Relaxed structures: Ba2CdWO6

Hydrostatic pressure was applied to Ba2CdWO6. The atoms and the lattice relaxed at each pressure.

Ba2CdWO6 (I4/m), relaxed in r2SCAN (our DFT code):
{"group": "I4/m", "cell": {"a": 5.897, "c": 8.403}, "sites": [["Ba", "4d", 0, 0.5, 0.25], ["Cd", "2a", 0, 0, 0], ["O", "4e", 0, 0, 0.2711], ["O", "8h", 0.2022, 0.7443, 0.5], ["W", "2b", 0, 0, 0.5]]}

Ba2CdWO6 (I4/m), relaxed in LDA (VASP):
{"group": "I4/m", "cell": {"a": 5.8, "c": 8.344}, "sites": [["Ba", "4d", 0, 0.5, 0.25], ["Cd", "2a", 0, 0, 0], ["O", "4e", 0, 0, 0.2699], ["O", "8h", 0.1901, 0.7297, 0.5], ["W", "2b", 0, 0, 0.5]]}

Ba2CdWO6 (I4/m), relaxed in N12-SX (VASP):
{"group": "I4/m", "cell": {"a": 5.918, "c": 8.437}, "sites": [["Ba", "4d", 0, 0.5, 0.25], ["Cd", "2a", 0, 0, 0], ["O", "4e", 0, 0, 0.2722], ["O", "8h", 0.199, 0.7435, 0.5], ["W", "2b", 0, 0, 0.5]]}

Ba2CdWO6 (I4/m), at 2 GPa, relaxed in HSE06 (our DFT code):
{"group": "I4/m", "cell": {"a": 5.856, "c": 8.361}, "sites": [["Ba", "4d", 0, 0.5, 0.25], ["Cd", "2a", 0, 0, 0], ["O", "4e", 0, 0, 0.2714], ["O", "8h", 0.1983, 0.7411, 0.5], ["W", "2b", 0, 0, 0.5]]}

Ba2CdWO6 (I4/m), at 2 GPa, relaxed in PBEsol (our DFT code):
{"group": "I4/m", "cell": {"a": 5.818, "c": 8.355}, "sites": [["Ba", "4d", 0, 0.5, 0.25], ["Cd", "2a", 0, 0, 0], ["O", "4e", 0, 0, 0.2702], ["O", "8h", 0.1921, 0.7323, 0.5], ["W", "2b", 0, 0, 0.5]]}

Ba2CdWO6 (I4/m), at 2 GPa, relaxed in r2SCAN (our DFT code):
{"group": "I4/m", "cell": {"a": 5.867, "c": 8.366}, "sites": [["Ba", "4d", 0, 0.5, 0.25], ["Cd", "2a", 0, 0, 0], ["O", "4e", 0, 0, 0.2706], ["O", "8h", 0.2021, 0.7431, 0.5], ["W", "2b", 0, 0, 0.5]]}

Ba2CdWO6 (I4/m), at 2 GPa, relaxed in LDA (VASP):
{"group": "I4/m", "cell": {"a": 5.772, "c": 8.315}, "sites": [["Ba", "4d", 0, 0.5, 0.25], ["Cd", "2a", 0, 0, 0], ["O", "4e", 0, 0, 0.2695], ["O", "8h", 0.1899, 0.7285, 0.5], ["W", "2b", 0, 0, 0.5]]}

Ba2CdWO6 (I4/m), at 2 GPa, relaxed in N12-SX (VASP):
{"group": "I4/m", "cell": {"a": 5.887, "c": 8.401}, "sites": [["Ba", "4d", 0, 0.5, 0.25], ["Cd", "2a", 0, 0, 0], ["O", "4e", 0, 0, 0.2717], ["O", "8h", 0.1985, 0.7418, 0.5], ["W", "2b", 0, 0, 0.5]]}

Ba2CdWO6 (I4/m), at 4 GPa, relaxed in HSE06 (our DFT code):
{"group": "I4/m", "cell": {"a": 5.828, "c": 8.327}, "sites": [["Ba", "4d", 0, 0.5, 0.25], ["Cd", "2a", 0, 0, 0], ["O", "4e", 0, 0, 0.2709], ["O", "8h", 0.1982, 0.7399, 0.5], ["W", "2b", 0, 0, 0.5]]}

Ba2CdWO6 (I4/m), at 4 GPa, relaxed in PBEsol (our DFT code):
{"group": "I4/m", "cell": {"a": 5.789, "c": 8.324}, "sites": [["Ba", "4d", 0, 0.5, 0.25], ["Cd", "2a", 0, 0, 0], ["O", "4e", 0, 0, 0.2698], ["O", "8h", 0.1919, 0.7311, 0.5], ["W", "2b", 0, 0, 0.5]]}

Ba2CdWO6 (I4/m), at 4 GPa, relaxed in r2SCAN (our DFT code):
{"group": "I4/m", "cell": {"a": 5.839, "c": 8.332}, "sites": [["Ba", "4d", 0, 0.5, 0.25], ["Cd", "2a", 0, 0, 0], ["O", "4e", 0, 0, 0.2701], ["O", "8h", 0.2018, 0.7418, 0.5], ["W", "2b", 0, 0, 0.5]]}

Ba2CdWO6 (I4/m), at 4 GPa, relaxed in LDA (VASP):
{"group": "I4/m", "cell": {"a": 5.745, "c": 8.288}, "sites": [["Ba", "4d", 0, 0.5, 0.25], ["Cd", "2a", 0, 0, 0], ["O", "4e", 0, 0, 0.2691], ["O", "8h", 0.1896, 0.7273, 0.5], ["W", "2b", 0, 0, 0.5]]}

Ba2CdWO6 (I4/m), at 4 GPa, relaxed in N12-SX (VASP):
{"group": "I4/m", "cell": {"a": 5.858, "c": 8.367}, "sites": [["Ba", "4d", 0, 0.5, 0.25], ["Cd", "2a", 0, 0, 0], ["O", "4e", 0, 0, 0.2712], ["O", "8h", 0.1982, 0.7404, 0.5], ["W", "2b", 0, 0, 0.5]]}

Ba2CdWO6 (I4/m), at 6 GPa, relaxed in HSE06 (our DFT code):
{"group": "I4/m", "cell": {"a": 5.801, "c": 8.296}, "sites": [["Ba", "4d", 0, 0.5, 0.25], ["Cd", "2a", 0, 0, 0], ["O", "4e", 0, 0, 0.2705], ["O", "8h", 0.198, 0.7388, 0.5], ["W", "2b", 0, 0, 0.5]]}

Ba2CdWO6 (I4/m), at 6 GPa, relaxed in PBEsol (our DFT code):
{"group": "I4/m", "cell": {"a": 5.762, "c": 8.295}, "sites": [["Ba", "4d", 0, 0.5, 0.25], ["Cd", "2a", 0, 0, 0], ["O", "4e", 0, 0, 0.2694], ["O", "8h", 0.1917, 0.7299, 0.5], ["W", "2b", 0, 0, 0.5]]}

Ba2CdWO6 (I4/m), at 6 GPa, relaxed in LDA (VASP):
{"group": "I4/m", "cell": {"a": 5.72, "c": 8.262}, "sites": [["Ba", "4d", 0, 0.5, 0.25], ["Cd", "2a", 0, 0, 0], ["O", "4e", 0, 0, 0.2688], ["O", "8h", 0.1893, 0.7262, 0.5], ["W", "2b", 0, 0, 0.5]]}

Ba2CdWO6 (I4/m), at 6 GPa, relaxed in MS-PBEl (VASP):
{"group": "I4/m", "cell": {"a": 5.847, "c": 8.393}, "sites": [["Ba", "4d", 0, 0.5, 0.25], ["Cd", "2a", 0, 0, 0], ["O", "4e", 0, 0, 0.2705], ["O", "8h", 0.1919, 0.7327, 0.5], ["W", "2b", 0, 0, 0.5]]}

Ba2CdWO6 (I4/m), at 6 GPa, relaxed in N12-SX (VASP):
{"group": "I4/m", "cell": {"a": 5.83, "c": 8.336}, "sites": [["Ba", "4d", 0, 0.5, 0.25], ["Cd", "2a", 0, 0, 0], ["O", "4e", 0, 0, 0.2708], ["O", "8h", 0.1979, 0.7391, 0.5], ["W", "2b", 0, 0, 0.5]]}
